Relaxed structures: TaVO5

In TaVO5, every O atom was replaced by S or Se. Each began in the structure of TaVO5, and the atoms and the lattice relaxed within its symmetry.

TaVO5 (P2/m), unstable to distortion according to a learned potential, relaxed in PBEsol (Quantum ESPRESSO):
{"group": "P2/m", "cell": {"a": 3.803, "b": 3.606, "c": 12.461, "beta": 97.3}, "sites": [["O", "2m", 0.2288, 0, 0.9292], ["O", "2m", 0.2316, 0, 0.4442], ["O", "2m", 0.4035, 0, 0.2452], ["O", "2n", 0.1994, 0.5, 0.6395], ["O", "2n", 0.2751, 0.5, 0.0931], ["Ta", "2m", 0.3177, 0, 0.6143], ["V", "2m", 0.3512, 0, 0.1022]]}
